Relaxed structures: Zn6S3Se2Te

In Zn6S3Se2Te, one Zn atom in 18 (site 4 of 6) was replaced by Li, Cu or In. All runs used one cell of 36 atoms, in which the atoms and the lattice relaxed.

Li substituting for Zn (site 4 of 6) in Zn6S3Se2Te (P3m1), 1 in 18, spin-polarized, relaxed in r2SCAN:
{"group": "P31m", "cell": {"a": 6.821, "c": 19.629}, "sites": [["Li", "1a", 0, 0, 0.1703], ["S", "1a", 0, 0, 0.2902], ["S", "1a", 0, 0, 0.9606], ["S", "2b", "1/3", "2/3", 0.2849], ["S", "2b", "1/3", "2/3", 0.9597], ["S", "3c", 0, 0.3331, 0.8041], ["Se", "3c", 0, 0.3349, 0.4476], ["Se", "3c", 0, 0.6669, 0.1221], ["Te", "3c", 0, 0.6667, 0.6261], ["Zn", "1a", 0, 0, 0.8436], ["Zn", "2b", "1/3", "2/3", 0.1634], ["Zn", "2b", "1/3", "2/3", 0.8427], ["Zn", "3c", 0, 0.3312, 0.3186], ["Zn", "3c", 0, 0.3331, 0.6881], ["Zn", "3c", 0, 0.6646, 0.9993], ["Zn", "3c", 0, 0.6679, 0.4887]]}

Li substituting for Zn (site 4 of 6) in Zn6S3Se2Te (P3m1), 1 in 18, spin-polarized, relaxed in PBEsol:
{"group": "P31m", "cell": {"a": 6.771, "c": 19.521}, "sites": [["Li", "1a", 0, 0, 0.1714], ["S", "1a", 0, 0, 0.2907], ["S", "1a", 0, 0, 0.9606], ["S", "2b", "1/3", "2/3", 0.2846], ["S", "2b", "1/3", "2/3", 0.9598], ["S", "3c", 0, 0.3331, 0.8043], ["Se", "3c", 0, 0.3351, 0.4473], ["Se", "3c", 0, 0.6691, 0.122], ["Te", "3c", 0, 0.6667, 0.6257], ["Zn", "1a", 0, 0, 0.8435], ["Zn", "2b", "1/3", "2/3", 0.1632], ["Zn", "2b", "1/3", "2/3", 0.8426], ["Zn", "3c", 0, 0.332, 0.3186], ["Zn", "3c", 0, 0.3331, 0.6884], ["Zn", "3c", 0, 0.6647, 0.9991], ["Zn", "3c", 0, 0.668, 0.489]]}

Li substituting for Zn (site 4 of 6) in Zn6S3Se2Te (P3m1), 1 in 18, spin-polarized, relaxed in r2SCAN+D3(BJ):
{"group": "P31m", "cell": {"a": 6.781, "c": 19.52}, "sites": [["Li", "1a", 0, 0, 0.1707], ["S", "1a", 0, 0, 0.29], ["S", "1a", 0, 0, 0.9607], ["S", "2b", "1/3", "2/3", 0.285], ["S", "2b", "1/3", "2/3", 0.9599], ["S", "3c", 0, 0.3331, 0.8042], ["Se", "3c", 0, 0.335, 0.4474], ["Se", "3c", 0, 0.6683, 0.1223], ["Te", "3c", 0, 0.6667, 0.6258], ["Zn", "1a", 0, 0, 0.8435], ["Zn", "2b", "1/3", "2/3", 0.1636], ["Zn", "2b", "1/3", "2/3", 0.8427], ["Zn", "3c", 0, 0.3314, 0.3185], ["Zn", "3c", 0, 0.3332, 0.6881], ["Zn", "3c", 0, 0.6649, 0.9994], ["Zn", "3c", 0, 0.668, 0.4887]]}

Li substituting for Zn (site 4 of 6) in Zn6S3Se2Te (P3m1), 1 in 18, spin-polarized, relaxed in HSE06:
{"group": "P31m", "cell": {"a": 6.858, "c": 19.767}, "sites": [["Li", "1a", 0, 0, 0.1708], ["S", "1a", 0, 0, 0.2899], ["S", "1a", 0, 0, 0.9605], ["S", "2b", "1/3", "2/3", 0.285], ["S", "2b", "1/3", "2/3", 0.9596], ["S", "3c", 0, 0.3331, 0.804], ["Se", "3c", 0, 0.3348, 0.4477], ["Se", "3c", 0, 0.6678, 0.122], ["Te", "3c", 0, 0.6667, 0.626], ["Zn", "1a", 0, 0, 0.8436], ["Zn", "2b", "1/3", "2/3", 0.1636], ["Zn", "2b", "1/3", "2/3", 0.8427], ["Zn", "3c", 0, 0.331, 0.3189], ["Zn", "3c", 0, 0.3331, 0.6881], ["Zn", "3c", 0, 0.6648, 0.9993], ["Zn", "3c", 0, 0.6678, 0.4886]]}

Cu substituting for Zn (site 4 of 6) in Zn6S3Se2Te (P3m1), 1 in 18, spin-polarized, relaxed in r2SCAN:
{"group": "P31m", "cell": {"a": 6.82, "c": 19.541}, "sites": [["Cu", "1a", 0, 0, 0.1684], ["S", "1a", 0, 0, 0.2858], ["S", "1a", 0, 0, 0.9604], ["S", "2b", "1/3", "2/3", 0.2854], ["S", "2b", "1/3", "2/3", 0.9605], ["S", "3c", 0, 0.3334, 0.8041], ["Se", "3c", 0, 0.3339, 0.4473], ["Se", "3c", 0, 0.6735, 0.1233], ["Te", "3c", 0, 0.6667, 0.6264], ["Zn", "1a", 0, 0, 0.8421], ["Zn", "2b", "1/3", "2/3", 0.165], ["Zn", "2b", "1/3", "2/3", 0.842], ["Zn", "3c", 0, 0.3302, 0.3194], ["Zn", "3c", 0, 0.3333, 0.6869], ["Zn", "3c", 0, 0.6666, 0.9987], ["Zn", "3c", 0, 0.6672, 0.4898]]}

Cu substituting for Zn (site 4 of 6) in Zn6S3Se2Te (P3m1), 1 in 18, spin-polarized, relaxed in PBEsol:
{"group": "P31m", "cell": {"a": 6.77, "c": 19.432}, "sites": [["Cu", "1a", 0, 0, 0.1692], ["S", "1a", 0, 0, 0.2853], ["S", "1a", 0, 0, 0.9606], ["S", "2b", "1/3", "2/3", 0.2852], ["S", "2b", "1/3", "2/3", 0.9607], ["S", "3c", 0, 0.3334, 0.8044], ["Se", "3c", 0, 0.334, 0.447], ["Se", "3c", 0, 0.6752, 0.1234], ["Te", "3c", 0, 0.6667, 0.626], ["Zn", "1a", 0, 0, 0.8422], ["Zn", "2b", "1/3", "2/3", 0.1649], ["Zn", "2b", "1/3", "2/3", 0.8421], ["Zn", "3c", 0, 0.3304, 0.3192], ["Zn", "3c", 0, 0.3334, 0.6872], ["Zn", "3c", 0, 0.6665, 0.9986], ["Zn", "3c", 0, 0.6672, 0.4899]]}

Cu substituting for Zn (site 4 of 6) in Zn6S3Se2Te (P3m1), 1 in 18, spin-polarized, relaxed in r2SCAN+D3(BJ):
{"group": "P31m", "cell": {"a": 6.78, "c": 19.439}, "sites": [["Cu", "1a", 0, 0, 0.1687], ["S", "1a", 0, 0, 0.2859], ["S", "1a", 0, 0, 0.9605], ["S", "2b", "1/3", "2/3", 0.2854], ["S", "2b", "1/3", "2/3", 0.9606], ["S", "3c", 0, 0.3334, 0.8042], ["Se", "3c", 0, 0.334, 0.4472], ["Se", "3c", 0, 0.6737, 0.1233], ["Te", "3c", 0, 0.6667, 0.6261], ["Zn", "1a", 0, 0, 0.8421], ["Zn", "2b", "1/3", "2/3", 0.1651], ["Zn", "2b", "1/3", "2/3", 0.842], ["Zn", "3c", 0, 0.3304, 0.3193], ["Zn", "3c", 0, 0.3334, 0.687], ["Zn", "3c", 0, 0.6666, 0.9986], ["Zn", "3c", 0, 0.6672, 0.4898]]}

In substituting for Zn (site 4 of 6) in Zn6S3Se2Te (P3m1), 1 in 18, relaxed in r2SCAN:
{"group": "P31m", "cell": {"a": 6.907, "c": 19.637}, "sites": [["In", "1a", 0, 0, 0.1647], ["S", "1a", 0, 0, 0.2995], ["S", "1a", 0, 0, 0.96], ["S", "2b", "1/3", "2/3", 0.2877], ["S", "2b", "1/3", "2/3", 0.9554], ["S", "3c", 0, 0.3321, 0.8027], ["Se", "3c", 0, 0.3359, 0.4518], ["Se", "3c", 0, 0.6324, 0.1164], ["Te", "3c", 0, 0.6663, 0.6286], ["Zn", "1a", 0, 0, 0.8396], ["Zn", "2b", "1/3", "2/3", 0.1687], ["Zn", "2b", "1/3", "2/3", 0.8363], ["Zn", "3c", 0, 0.3323, 0.6847], ["Zn", "3c", 0, 0.3371, 0.3269], ["Zn", "3c", 0, 0.6608, 0.9911], ["Zn", "3c", 0, 0.6682, 0.4945]]}

In substituting for Zn (site 4 of 6) in Zn6S3Se2Te (P3m1), 1 in 18, relaxed in PBEsol:
{"group": "P31m", "cell": {"a": 6.866, "c": 19.49}, "sites": [["In", "1a", 0, 0, 0.1638], ["S", "1a", 0, 0, 0.2975], ["S", "1a", 0, 0, 0.9602], ["S", "2b", "1/3", "2/3", 0.2882], ["S", "2b", "1/3", "2/3", 0.9559], ["S", "3c", 0, 0.3322, 0.8031], ["Se", "3c", 0, 0.3352, 0.4515], ["Se", "3c", 0, 0.6337, 0.117], ["Te", "3c", 0, 0.6662, 0.6285], ["Zn", "1a", 0, 0, 0.8394], ["Zn", "2b", "1/3", "2/3", 0.1695], ["Zn", "2b", "1/3", "2/3", 0.8365], ["Zn", "3c", 0, 0.3323, 0.685], ["Zn", "3c", 0, 0.3371, 0.3262], ["Zn", "3c", 0, 0.6617, 0.9908], ["Zn", "3c", 0, 0.6679, 0.4943]]}

In substituting for Zn (site 4 of 6) in Zn6S3Se2Te (P3m1), 1 in 18, relaxed in r2SCAN+D3(BJ):
{"group": "P31m", "cell": {"a": 6.867, "c": 19.538}, "sites": [["In", "1a", 0, 0, 0.1651], ["S", "1a", 0, 0, 0.2998], ["S", "1a", 0, 0, 0.96], ["S", "2b", "1/3", "2/3", 0.2878], ["S", "2b", "1/3", "2/3", 0.9553], ["S", "3c", 0, 0.332, 0.8028], ["Se", "3c", 0, 0.3361, 0.4518], ["Se", "3c", 0, 0.6329, 0.1162], ["Te", "3c", 0, 0.6663, 0.6285], ["Zn", "1a", 0, 0, 0.8396], ["Zn", "2b", "1/3", "2/3", 0.1688], ["Zn", "2b", "1/3", "2/3", 0.8362], ["Zn", "3c", 0, 0.3323, 0.6849], ["Zn", "3c", 0, 0.3374, 0.3268], ["Zn", "3c", 0, 0.661, 0.9908], ["Zn", "3c", 0, 0.6685, 0.4945]]}
